Relaxed structures: C20H14N4

Hydrostatic pressure was applied to C20H14N4. The atoms and the lattice relaxed at each pressure.

C20H14N4 (P-1), relaxed in HSE06+D3 (VASP):
{"group": "P-1", "cell": {"a": 5.654, "b": 8.073, "c": 8.595, "alpha": 94.29, "beta": 104.99, "gamma": 94.27}, "sites": [["C", "2i", 0.0155, 0.7555, 0.8804], ["C", "2i", 0.0475, 0.3722, 0.3925], ["C", "2i", 0.0915, 0.2467, 0.281], ["C", "2i", 0.111, 0.503, 0.6682], ["C", "2i", 0.153, 0.378, 0.5592], ["C", "2i", 0.1747, 0.6341, 0.94], ["C", "2i", 0.2209, 0.5117, 0.8374], ["C", "2i", 0.2391, 0.1258, 0.7058], ["C", "2i", 0.4429, 0.0412, 0.7489], ["C", "2i", 0.4597, 0.762, 0.3832], ["H", "2i", 0.0194, 0.1491, 0.0351], ["H", "2i", 0.0563, 0.1092, 0.7225], ["H", "2i", 0.2078, 0.1509, 0.3263], ["H", "2i", 0.2563, 0.6385, 0.069], ["H", "2i", 0.3388, 0.4174, 0.8843], ["H", "2i", 0.3654, 0.6781, 0.4442], ["H", "2i", 0.4644, 0.9328, 0.8155], ["N", "2i", 0.3038, 0.2523, 0.6214], ["N", "2i", 0.3704, 0.8877, 0.3068]]}

C20H14N4 (P-1), relaxed in r2SCAN+D3(BJ) (our DFT code):
{"group": "P-1", "cell": {"a": 5.637, "b": 7.967, "c": 8.502, "alpha": 94.21, "beta": 104.92, "gamma": 95.36}, "sites": [["C", "2i", 0.0205, 0.7574, 0.8869], ["C", "2i", 0.047, 0.3717, 0.39], ["C", "2i", 0.0897, 0.2456, 0.2765], ["C", "2i", 0.1132, 0.5033, 0.6703], ["C", "2i", 0.1544, 0.378, 0.5587], ["C", "2i", 0.1807, 0.6363, 0.9459], ["C", "2i", 0.2256, 0.5128, 0.841], ["C", "2i", 0.2405, 0.1227, 0.7059], ["C", "2i", 0.4441, 0.0373, 0.747], ["C", "2i", 0.4573, 0.7618, 0.3872], ["H", "2i", 0.0128, 0.1466, 0.0268], ["H", "2i", 0.0572, 0.1058, 0.7236], ["H", "2i", 0.2068, 0.15, 0.3216], ["H", "2i", 0.2642, 0.6414, 0.0761], ["H", "2i", 0.3438, 0.4184, 0.8875], ["H", "2i", 0.363, 0.6762, 0.4498], ["H", "2i", 0.4651, 0.9272, 0.8138], ["N", "2i", 0.306, 0.2518, 0.6201], ["N", "2i", 0.3689, 0.8896, 0.3111]]}

C20H14N4 (P-1), at 1.5 GPa, relaxed in HSE06+D3 (VASP):
{"group": "P-1", "cell": {"a": 5.516, "b": 7.73, "c": 8.312, "alpha": 94.24, "beta": 104.12, "gamma": 97.07}, "sites": [["C", "2i", 0.0164, 0.7565, 0.8983], ["C", "2i", 0.0488, 0.3716, 0.3855], ["C", "2i", 0.0961, 0.2469, 0.267], ["C", "2i", 0.1163, 0.5039, 0.672], ["C", "2i", 0.1578, 0.3772, 0.5565], ["C", "2i", 0.1848, 0.6372, 0.9544], ["C", "2i", 0.2326, 0.5145, 0.8451], ["C", "2i", 0.2408, 0.1197, 0.7096], ["C", "2i", 0.4451, 0.0338, 0.7516], ["C", "2i", 0.4527, 0.7661, 0.3945], ["H", "2i", 0.0211, 0.1489, 0.0116], ["H", "2i", 0.0539, 0.1028, 0.7301], ["H", "2i", 0.2181, 0.1519, 0.3109], ["H", "2i", 0.27, 0.6419, 0.0865], ["H", "2i", 0.3549, 0.4202, 0.8899], ["H", "2i", 0.3568, 0.6818, 0.464], ["H", "2i", 0.4652, 0.9237, 0.8239], ["N", "2i", 0.3088, 0.2486, 0.6169], ["N", "2i", 0.3651, 0.8938, 0.3138]]}

C20H14N4 (P-1), at 1.5 GPa, relaxed in rVV10 (our DFT code):
{"group": "P-1", "cell": {"a": 5.518, "b": 7.717, "c": 8.221, "alpha": 93.99, "beta": 103.08, "gamma": 97.87}, "sites": [["C", "2i", 0.0207, 0.7594, 0.9053], ["C", "2i", 0.0489, 0.3711, 0.3827], ["C", "2i", 0.0952, 0.2458, 0.2617], ["C", "2i", 0.1178, 0.5044, 0.6738], ["C", "2i", 0.1587, 0.3773, 0.5554], ["C", "2i", 0.1905, 0.641, 0.9601], ["C", "2i", 0.237, 0.5168, 0.8482], ["C", "2i", 0.2394, 0.117, 0.711], ["C", "2i", 0.4431, 0.03, 0.7514], ["C", "2i", 0.4502, 0.7672, 0.3986], ["H", "2i", 0.0154, 0.1448, 0.0029], ["H", "2i", 0.0509, 0.1002, 0.7324], ["H", "2i", 0.2178, 0.151, 0.305], ["H", "2i", 0.2779, 0.6467, 0.0932], ["H", "2i", 0.3531, 0.6825, 0.4711], ["H", "2i", 0.3595, 0.4225, 0.8922], ["H", "2i", 0.4611, 0.9189, 0.8249], ["N", "2i", 0.3096, 0.2475, 0.6152], ["N", "2i", 0.3644, 0.8967, 0.317]]}

C20H14N4 (P-1), at 1.5 GPa, relaxed in r2SCAN+D3(BJ) (our DFT code):
{"group": "P-1", "cell": {"a": 5.51, "b": 7.657, "c": 8.257, "alpha": 94.19, "beta": 104.28, "gamma": 97.96}, "sites": [["C", "2i", 0.0213, 0.7571, 0.9035], ["C", "2i", 0.0482, 0.3716, 0.3834], ["C", "2i", 0.0944, 0.2471, 0.2633], ["C", "2i", 0.1171, 0.5033, 0.6736], ["C", "2i", 0.1583, 0.3768, 0.5559], ["C", "2i", 0.1899, 0.6379, 0.959], ["C", "2i", 0.2351, 0.5139, 0.8478], ["C", "2i", 0.2417, 0.1168, 0.7095], ["C", "2i", 0.4457, 0.03, 0.7495], ["C", "2i", 0.4517, 0.7662, 0.3976], ["H", "2i", 0.0142, 0.1479, 0.005], ["H", "2i", 0.0548, 0.0999, 0.7306], ["H", "2i", 0.2168, 0.1523, 0.3069], ["H", "2i", 0.2765, 0.6425, 0.0919], ["H", "2i", 0.3564, 0.4189, 0.8921], ["H", "2i", 0.3564, 0.6806, 0.4684], ["H", "2i", 0.4652, 0.9182, 0.8213], ["N", "2i", 0.3097, 0.2478, 0.6156], ["N", "2i", 0.3643, 0.8956, 0.3172]]}

C20H14N4 (P-1), at 3 GPa, relaxed in HSE06+D3 (VASP):
{"group": "P-1", "cell": {"a": 5.421, "b": 7.515, "c": 8.236, "alpha": 94.52, "beta": 104.42, "gamma": 99.08}, "sites": [["C", "2i", 0.0133, 0.7553, 0.9064], ["C", "2i", 0.0506, 0.3718, 0.3824], ["C", "2i", 0.1021, 0.2491, 0.2608], ["C", "2i", 0.1186, 0.5044, 0.6736], ["C", "2i", 0.1611, 0.3771, 0.5553], ["C", "2i", 0.189, 0.6385, 0.9608], ["C", "2i", 0.2386, 0.5163, 0.8484], ["C", "2i", 0.241, 0.1167, 0.7116], ["C", "2i", 0.4458, 0.0292, 0.7531], ["C", "2i", 0.4477, 0.7689, 0.3989], ["H", "2i", 0.0278, 0.1515, 0.0013], ["H", "2i", 0.0511, 0.1002, 0.7333], ["H", "2i", 0.2288, 0.1555, 0.3042], ["H", "2i", 0.2753, 0.6428, 0.0943], ["H", "2i", 0.3507, 0.6852, 0.4725], ["H", "2i", 0.3633, 0.422, 0.8923], ["H", "2i", 0.4649, 0.9182, 0.828], ["N", "2i", 0.312, 0.2467, 0.6152], ["N", "2i", 0.3613, 0.8978, 0.3159]]}

C20H14N4 (P-1), at 3 GPa, relaxed in rVV10 (our DFT code):
{"group": "P-1", "cell": {"a": 5.439, "b": 7.507, "c": 8.208, "alpha": 94.47, "beta": 103.8, "gamma": 99.81}, "sites": [["C", "2i", 0.0156, 0.7568, 0.9117], ["C", "2i", 0.0509, 0.3715, 0.3803], ["C", "2i", 0.1027, 0.2492, 0.2566], ["C", "2i", 0.1196, 0.5048, 0.6747], ["C", "2i", 0.1616, 0.3771, 0.5542], ["C", "2i", 0.1926, 0.6412, 0.9648], ["C", "2i", 0.2391, 0.1139, 0.7117], ["C", "2i", 0.2414, 0.5181, 0.8502], ["C", "2i", 0.4433, 0.0259, 0.7522], ["C", "2i", 0.4467, 0.7698, 0.4017], ["H", "2i", 0.0253, 0.15, 0.9943], ["H", "2i", 0.0484, 0.0974, 0.734], ["H", "2i", 0.231, 0.1567, 0.2989], ["H", "2i", 0.2806, 0.6459, 0.0988], ["H", "2i", 0.3497, 0.6857, 0.4774], ["H", "2i", 0.3664, 0.4239, 0.8928], ["H", "2i", 0.4606, 0.9137, 0.8274], ["N", "2i", 0.3117, 0.2455, 0.6135], ["N", "2i", 0.3616, 0.9003, 0.3183]]}

C20H14N4 (P-1), at 6 GPa, relaxed in HSE06+D3 (VASP):
{"group": "P-1", "cell": {"a": 5.292, "b": 7.285, "c": 8.077, "alpha": 94.73, "beta": 103.96, "gamma": 101.17}, "sites": [["C", "2i", 0.0132, 0.7559, 0.9173], ["C", "2i", 0.0524, 0.3719, 0.3781], ["C", "2i", 0.1076, 0.2511, 0.2521], ["C", "2i", 0.1222, 0.505, 0.6756], ["C", "2i", 0.1648, 0.3764, 0.553], ["C", "2i", 0.1961, 0.6414, 0.9694], ["C", "2i", 0.2406, 0.1122, 0.7133], ["C", "2i", 0.2467, 0.5188, 0.8525], ["C", "2i", 0.4419, 0.7731, 0.4061], ["C", "2i", 0.4471, 0.0242, 0.7554], ["H", "2i", 0.0301, 0.1518, 0.9868], ["H", "2i", 0.0456, 0.0959, 0.7358], ["H", "2i", 0.2406, 0.1599, 0.2946], ["H", "2i", 0.284, 0.6446, 0.1047], ["H", "2i", 0.3444, 0.6917, 0.4865], ["H", "2i", 0.3731, 0.4233, 0.8941], ["H", "2i", 0.4653, 0.913, 0.8347], ["N", "2i", 0.3148, 0.2433, 0.6114], ["N", "2i", 0.356, 0.9024, 0.3192]]}

C20H14N4 (P-1), at 6 GPa, relaxed in rVV10 (our DFT code):
{"group": "P-1", "cell": {"a": 5.319, "b": 7.313, "c": 8.059, "alpha": 94.54, "beta": 103.47, "gamma": 101.57}, "sites": [["C", "2i", 0.0177, 0.7577, 0.9217], ["C", "2i", 0.0526, 0.3718, 0.3763], ["C", "2i", 0.1066, 0.2509, 0.2486], ["C", "2i", 0.1216, 0.5044, 0.6767], ["C", "2i", 0.1641, 0.3759, 0.5524], ["C", "2i", 0.1993, 0.6426, 0.9727], ["C", "2i", 0.2403, 0.1098, 0.7144], ["C", "2i", 0.2468, 0.5182, 0.8542], ["C", "2i", 0.4413, 0.7733, 0.4082], ["C", "2i", 0.4472, 0.0219, 0.7554], ["H", "2i", 0.0228, 0.1484, 0.9814], ["H", "2i", 0.0454, 0.0933, 0.7381], ["H", "2i", 0.2391, 0.1595, 0.2904], ["H", "2i", 0.2875, 0.6449, 0.1085], ["H", "2i", 0.3455, 0.6916, 0.491], ["H", "2i", 0.3704, 0.4213, 0.8957], ["H", "2i", 0.4652, 0.9098, 0.8349], ["N", "2i", 0.3142, 0.242, 0.6106], ["N", "2i", 0.355, 0.9037, 0.3211]]}

C20H14N4 (P-1), at 6 GPa, relaxed in r2SCAN+D3(BJ) (our DFT code):
{"group": "P-1", "cell": {"a": 5.301, "b": 7.249, "c": 8.066, "alpha": 94.87, "beta": 104.14, "gamma": 101.69}, "sites": [["C", "2i", 0.0174, 0.7567, 0.921], ["C", "2i", 0.0517, 0.3715, 0.3766], ["C", "2i", 0.106, 0.2508, 0.2492], ["C", "2i", 0.1214, 0.504, 0.6764], ["C", "2i", 0.1636, 0.3754, 0.5523], ["C", "2i", 0.1984, 0.641, 0.9721], ["C", "2i", 0.2408, 0.11, 0.7129], ["C", "2i", 0.2459, 0.5169, 0.8537], ["C", "2i", 0.4421, 0.7729, 0.4076], ["C", "2i", 0.4477, 0.0223, 0.7542], ["H", "2i", 0.0239, 0.1505, 0.9822], ["H", "2i", 0.0468, 0.094, 0.7361], ["H", "2i", 0.2383, 0.1595, 0.2912], ["H", "2i", 0.2861, 0.643, 0.1076], ["H", "2i", 0.347, 0.6914, 0.4894], ["H", "2i", 0.3695, 0.42, 0.8948], ["H", "2i", 0.4666, 0.9104, 0.8331], ["N", "2i", 0.3141, 0.2421, 0.6103], ["N", "2i", 0.3556, 0.9026, 0.3207]]}
